Crystal record: Ir4CuNi3 (P-1)

This crystal was derived from IrNi (Pmmn) by replacing 25% of the Ni by Cu in an ordered pattern, then rearranging the Cu and Ni atoms into a pattern of space group P-1.

The geometry is from r2SCAN (VASP, 500 eV cutoff) under symmetry constraints. Values from the machine-learned potential MACE-MPA-0 follow a separate relaxation.

Computing times, on virtual CPUs of a shared Intel Xeon server
Method | k-points | One run
r2SCAN (VASP) | 6×5×5 | not given
r2SCAN (GPAW) | 6×5×5 | 31 min on 8 CPUs
TM (VASP) | 6×5×5 | not given
MACE-MPA-0 | n/a | under 1 s on 1 CPU
One run is the wall time to compute the 16-atom cell from scratch, at fixed geometry with those k-points, plus any analysis of its bands, orbitals and charges, which differs between methods.

The properties listed below are for a state with no moment on Ni. The density of states is a broadened average over interpolated bands, and can be 20% or more from the value at the Fermi level itself. The k-mesh alone can make changes of about 3% in the density of states, so its trend here is hardly resolved.

Property | Method and value
Formation energy (eV/atom) | r2SCAN gives 0.053, MACE-MPA-0 gives 0.037
Volume per atom (Å³) | r2SCAN gives 12.73, MACE-MPA-0 gives 12.98
Bulk modulus (GPa) | MACE-MPA-0 gives 270
Density of states within 0.4 eV of E_F (states/eV per atom) | r2SCAN gives 1.23

It has no band gap in r2SCAN, and the states at the Fermi level are mainly Ir d and Ni d.

At 0 K, MACE-MPA-0 finds no imaginary vibration in a supercell of 32 atoms. In r2SCAN it is unstable against its elements.

The crystal is triclinic (P-1). Its primitive cell in extended XYZ format, in Å:
16
Lattice="5.3376 0.0022 -0.0011 0.0008 4.3064 4.435 -0.0028 -4.3033 4.432" pbc="T T T"
Cu 5.336 -0.004 0.33
Cu 1.336 2.161 4.086
Ni 2.674 0.007 4.784
Ni 2.677 -0.003 0.348
Ni 5.33 0.007 4.782
Ni 3.995 -2.154 4.065
Ni 1.339 -2.154 4.066
Ni 3.995 2.16 4.069
Ir 2.68 2.17 6.283
Ir 5.33 -2.142 6.246
Ir 2.671 -2.164 6.237
Ir 5.326 2.148 6.295
Ir 1.339 -0.005 2.603
Ir 3.99 -0.01 7
Ir 3.998 0.017 2.612
Ir 1.344 0.011 6.989